Relaxed structures: RhNiCu2Al4

In RhNiCu2Al4, one Ni atom in 4 was replaced by Fe or Pt. All runs used one cell of 32 atoms, in which the atoms and the lattice relaxed.

RhNiCu2Al4 (C2), relaxed in r2SCAN:
{"group": "C2", "cell": {"a": 5.889, "b": 11.688, "c": 2.954, "beta": 90.06}, "sites": [["Al", "4c", 0.2422, 0.5028, 0], ["Al", "4c", 0.2424, 0.7471, 0.0001], ["Cu", "2b", 0, 0.1254, 0.5], ["Cu", "2b", 0, 0.3718, 0.5], ["Ni", "2b", 0, 0.6244, 0.5], ["Rh", "2b", 0, 0.8786, 0.5]]}

RhNiCu2Al4 (C2), relaxed in PBEsol:
{"group": "C2", "cell": {"a": 5.881, "b": 11.668, "c": 2.953, "beta": 90.07}, "sites": [["Al", "4c", 0.242, 0.5028, 0.9999], ["Al", "4c", 0.2426, 0.7471, 0.0002], ["Cu", "2b", 0, 0.1253, 0.5], ["Cu", "2b", 0, 0.3716, 0.5], ["Ni", "2b", 0, 0.6246, 0.5], ["Rh", "2b", 0, 0.8787, 0.5]]}

RhNiCu2Al4 (C2), relaxed in r2SCAN+rVV10:
{"group": "C2", "cell": {"a": 5.873, "b": 11.666, "c": 2.947, "beta": 90.05}, "sites": [["Al", "4c", 0.2421, 0.5029, 0], ["Al", "4c", 0.2429, 0.7471, 0.0001], ["Cu", "2b", 0, 0.1252, 0.5], ["Cu", "2b", 0, 0.3719, 0.5], ["Ni", "2b", 0, 0.6246, 0.5], ["Rh", "2b", 0, 0.8785, 0.5]]}

RhNiCu2Al4 (C2), relaxed in HSE06:
{"group": "C2", "cell": {"a": 5.949, "b": 11.705, "c": 2.948, "beta": 90.08}, "sites": [["Al", "4c", 0.2369, 0.7472, 0.0001], ["Al", "4c", 0.2419, 0.5026, 0.9999], ["Cu", "2b", 0, 0.1267, 0.5], ["Cu", "2b", 0, 0.3695, 0.5], ["Ni", "2b", 0, 0.6238, 0.5], ["Rh", "2b", 0, 0.8803, 0.5]]}

Fe substituting for Ni in RhNiCu2Al4 (C2), 1 in 4, spin-polarized, relaxed in r2SCAN:
32
Lattice="2.9514 2.9404 -5.8617 -2.9514 -2.9404 -5.8617 -5.9117 5.8897 0" pbc="T T T"
Ni -1.479 2.944 -10.251
Cu -4.435 5.889 -10.249
Al -2.951 1.521 -8.829
Al -0.005 1.513 -8.824
Al -5.915 4.366 -8.826
Al -2.953 4.374 -8.824
Cu -1.494 0.003 -7.366
Cu -4.435 5.889 -7.362
Rh -7.386 2.948 -7.264
Rh -4.424 2.933 -7.287
Rh -1.479 2.944 -7.268
Rh 1.466 2.954 -7.287
Al -2.96 -1.423 -5.824
Al -5.901 1.43 -5.824
Al -2.963 1.424 -5.824
Al -0.002 1.422 -5.832
Al -5.913 4.463 -5.833
Al -2.956 4.466 -5.832
Al 0.005 4.464 -5.824
Al -2.957 7.314 -5.833
Ni -1.481 0.001 -4.406
Cu -1.479 2.944 -4.387
Cu 1.474 2.925 -4.391
Cu -4.432 2.962 -4.391
Fe -4.435 5.889 -4.428
Ni -1.477 5.887 -4.406
Al -2.958 1.426 -2.968
Al 0.006 1.412 -2.97
Al -5.906 4.471 -2.964
Al -2.964 4.475 -2.97
Cu -4.416 2.944 -1.504
Cu -1.479 2.944 -1.529

Fe substituting for Ni in RhNiCu2Al4 (C2), 1 in 4, spin-polarized, relaxed in PBEsol:
32
Lattice="2.9383 2.9389 -5.8488 -2.9383 -2.9389 -5.8488 -5.8849 5.886 0" pbc="T T T"
Ni -1.472 2.942 -10.228
Al -2.939 1.517 -8.811
Al 0.003 1.508 -8.803
Al -5.891 4.363 -8.808
Al -2.947 4.376 -8.803
Cu -1.484 0.006 -7.351
Rh -7.353 2.946 -7.264
Rh -4.409 2.925 -7.268
Rh -1.472 2.942 -7.254
Rh 1.464 2.958 -7.268
Cu -4.415 5.885 -7.33
Al -2.94 -1.42 -5.809
Al -5.881 1.426 -5.809
Al -2.946 1.422 -5.81
Al 0.011 1.418 -5.817
Al -5.875 4.466 -5.818
Al -2.956 4.466 -5.817
Al 0.002 4.462 -5.81
Al -2.954 7.304 -5.818
Ni -1.448 0 -4.395
Cu -7.353 2.946 -4.391
Cu -1.472 2.942 -4.383
Cu 1.473 2.917 -4.382
Cu -4.418 2.967 -4.382
Fe -4.415 5.885 -4.409
Ni -1.497 5.884 -4.395
Al -2.944 1.428 -2.962
Al 0.014 1.411 -2.968
Al -5.876 4.468 -2.96
Al -2.959 4.473 -2.968
Cu -4.399 2.939 -1.502
Cu -1.472 2.942 -1.523

Fe substituting for Ni in RhNiCu2Al4 (C2), 1 in 4, spin-polarized, relaxed in r2SCAN+rVV10:
32
Lattice="2.9449 2.9321 -5.8506 -2.9449 -2.9321 -5.8506 -5.8979 5.8723 0" pbc="T T T"
Ni -1.475 2.935 -10.23
Cu -4.424 5.871 -10.232
Al -2.945 1.514 -8.813
Al -0.004 1.506 -8.808
Al -5.901 4.356 -8.81
Al -2.947 4.365 -8.808
Cu -1.49 0.003 -7.351
Rh -7.369 2.939 -7.252
Rh -4.414 2.925 -7.274
Rh -1.475 2.935 -7.256
Rh 1.463 2.945 -7.274
Cu -4.424 5.871 -7.346
Al -2.953 -1.419 -5.812
Al -5.888 1.425 -5.812
Al -2.956 1.419 -5.812
Al -0.002 1.417 -5.821
Al -5.899 4.451 -5.821
Al -2.949 4.453 -5.821
Al 0.005 4.451 -5.812
Al -2.95 7.292 -5.821
Ni -1.477 0.001 -4.395
Cu -1.475 2.935 -4.381
Cu 1.471 2.917 -4.385
Cu -4.422 2.954 -4.385
Fe -4.424 5.871 -4.417
Ni -1.474 5.87 -4.395
Al -2.951 1.424 -2.962
Al 0.006 1.411 -2.965
Al -5.893 4.455 -2.959
Al -2.957 4.459 -2.965
Cu -4.406 2.935 -1.5
Cu -1.475 2.935 -1.524

Fe substituting for Ni in RhNiCu2Al4 (C2), 1 in 4, spin-polarized, relaxed in HSE06:
32
Lattice="2.9455 2.9767 -5.8728 -2.9455 -2.9767 -5.8728 -5.9007 5.963 0" pbc="T T T"
Cu -1.475 -0.016 -10.255
Cu -4.427 5.962 -10.248
Al -2.942 1.575 -8.843
Al -0.006 1.567 -8.837
Al -5.897 4.387 -8.838
Al -2.946 4.393 -8.837
Cu -1.49 0.002 -7.408
Cu -4.427 5.962 -7.406
Rh -7.372 2.985 -7.254
Rh -4.414 2.966 -7.28
Rh -1.476 2.98 -7.255
Rh 1.461 2.995 -7.28
Al -2.955 -1.439 -5.838
Al -5.888 1.446 -5.838
Al -2.96 1.438 -5.838
Al -0.007 1.439 -5.85
Al -5.907 4.517 -5.849
Al -2.946 4.521 -5.85
Al 0.007 4.522 -5.838
Al -2.946 7.406 -5.849
Ni -4.422 0.004 -4.405
Ni -1.493 0.002 -4.424
Cu -4.423 2.999 -4.382
Cu -1.476 2.98 -4.377
Fe -4.427 5.962 -4.45
Ni -1.459 5.959 -4.424
Al -2.956 1.409 -2.97
Al 0.001 1.397 -2.97
Al -5.902 4.56 -2.965
Al -2.954 4.564 -2.97
Cu -1.476 2.98 -1.567
Cu -4.408 2.982 -1.535

Pt substituting for Ni in RhNiCu2Al4 (C2), 1 in 4, relaxed in r2SCAN:
32
Lattice="2.9736 2.9506 -5.8711 -2.9736 -2.9506 -5.8711 -5.9521 5.9062 0" pbc="T T T"
Cu -1.488 0.02 -10.269
Ni -4.452 2.952 -10.279
Al -2.982 1.518 -8.845
Al 0.006 1.517 -8.845
Al -5.905 4.426 -8.806
Al -2.983 4.388 -8.845
Cu -1.497 0.006 -7.387
Cu -4.462 0.002 -7.324
Rh -4.461 2.947 -7.293
Rh -7.438 2.955 -7.315
Rh -1.489 2.952 -7.334
Rh 1.484 2.958 -7.293
Cu -4.465 5.906 -7.34
Al -0.049 1.47 -5.873
Al -5.999 4.438 -5.871
Al -2.928 4.435 -5.873
Al -2.931 7.373 -5.871
Al -2.969 -1.43 -5.833
Al -5.955 1.434 -5.833
Al -2.969 1.435 -5.834
Al -0.008 4.47 -5.834
Ni -4.462 0.002 -4.416
Ni -1.499 0.003 -4.408
Cu -4.463 2.935 -4.398
Cu -7.438 2.955 -4.405
Cu -1.489 2.952 -4.405
Pt -4.465 5.906 -4.425
Al -2.969 1.436 -2.974
Al -0.045 1.472 -2.935
Al -5.998 4.435 -2.934
Al -2.933 4.433 -2.935
Cu -4.454 2.948 -1.516

Pt substituting for Ni in RhNiCu2Al4 (C2), 1 in 4, relaxed in PBEsol:
32
Lattice="2.9723 2.9459 -5.8611 -2.9723 -2.9459 -5.8611 -5.9499 5.897 0" pbc="T T T"
Cu -1.487 0.017 -10.253
Ni -4.453 2.948 -10.26
Al -2.98 1.515 -8.83
Al 0.006 1.513 -8.829
Al -5.901 4.421 -8.789
Al -2.983 4.383 -8.829
Cu -1.496 0.006 -7.378
Cu -4.46 0.002 -7.31
Rh -4.458 2.942 -7.278
Rh -1.488 2.948 -7.322
Rh -7.435 2.95 -7.306
Rh 1.482 2.954 -7.278
Cu -4.463 5.896 -7.32
Al -0.049 1.467 -5.863
Al -5.997 4.431 -5.862
Al -2.927 4.428 -5.863
Al -2.929 7.361 -5.862
Al -2.967 -1.427 -5.824
Al -5.954 1.431 -5.824
Al -2.968 1.431 -5.825
Al -0.009 4.464 -5.825
Ni -4.46 0.002 -4.408
Ni -1.495 0.002 -4.399
Cu -4.462 2.933 -4.392
Cu -1.488 2.948 -4.4
Cu -7.435 2.95 -4.401
Pt -4.463 5.896 -4.416
Al -2.968 1.435 -2.969
Al -0.045 1.471 -2.929
Al -5.997 4.426 -2.928
Al -2.931 4.425 -2.929
Cu -4.453 2.943 -1.517

Pt substituting for Ni in RhNiCu2Al4 (C2), 1 in 4, relaxed in r2SCAN+rVV10:
32
Lattice="2.966 2.9436 -5.8597 -2.966 -2.9436 -5.8597 -5.9359 5.8913 0" pbc="T T T"
Cu -1.484 0.018 -10.251
Ni -4.443 2.945 -10.257
Al -2.974 1.512 -8.828
Al 0.006 1.511 -8.828
Al -5.889 4.418 -8.788
Al -2.975 4.38 -8.828
Cu -1.493 0.006 -7.372
Cu -4.45 0.002 -7.308
Rh -7.418 2.947 -7.303
Rh -4.449 2.94 -7.279
Rh -1.484 2.945 -7.32
Rh 1.48 2.951 -7.279
Cu -4.452 5.891 -7.322
Al -0.049 1.466 -5.861
Al -5.983 4.427 -5.86
Al -2.92 4.424 -5.861
Al -2.922 7.354 -5.86
Al -2.961 -1.426 -5.821
Al -5.94 1.429 -5.821
Al -2.961 1.43 -5.822
Al -0.008 4.46 -5.822
Ni -4.45 0.002 -4.406
Ni -1.492 0.002 -4.398
Cu -7.418 2.947 -4.4
Cu -4.451 2.929 -4.392
Cu -1.484 2.945 -4.399
Pt -4.452 5.891 -4.414
Al -2.961 1.435 -2.969
Al -0.045 1.471 -2.929
Al -5.982 4.42 -2.929
Al -2.924 4.419 -2.929
Cu -4.442 2.94 -1.512

Pt substituting for Ni in RhNiCu2Al4 (C2), 1 in 4, relaxed in HSE06:
32
Lattice="2.9651 2.9797 -5.8823 -2.9651 -2.9797 -5.8823 -5.938 5.9672 0" pbc="T T T"
Cu -1.482 0.015 -10.274
Cu -4.454 5.966 -10.28
Al -2.971 1.563 -8.862
Al 0.007 1.565 -8.861
Al -2.978 4.401 -8.861
Al -5.886 4.437 -8.82
Cu -1.489 0.008 -7.426
Cu -4.454 5.966 -7.37
Rh -7.42 2.987 -7.317
Rh -4.45 2.968 -7.289
Rh -1.485 2.983 -7.33
Rh 1.479 2.998 -7.289
Al -0.045 1.488 -5.887
Al -5.982 4.481 -5.885
Al -2.926 4.477 -5.887
Al -2.927 7.451 -5.885
Al -2.96 -1.441 -5.844
Al -5.942 1.447 -5.844
Al -2.961 1.447 -5.846
Al -0.01 4.518 -5.846
Ni -4.451 0.003 -4.43
Ni -1.492 0.004 -4.425
Cu -4.454 2.97 -4.392
Cu -1.485 2.983 -4.4
Pt -4.454 5.966 -4.442
Ni -1.479 5.961 -4.425
Al -2.965 1.422 -2.979
Al -0.044 1.455 -2.939
Al -5.988 4.516 -2.937
Al -2.927 4.51 -2.939
Cu -4.447 2.978 -1.544
Cu -1.485 2.983 -1.479
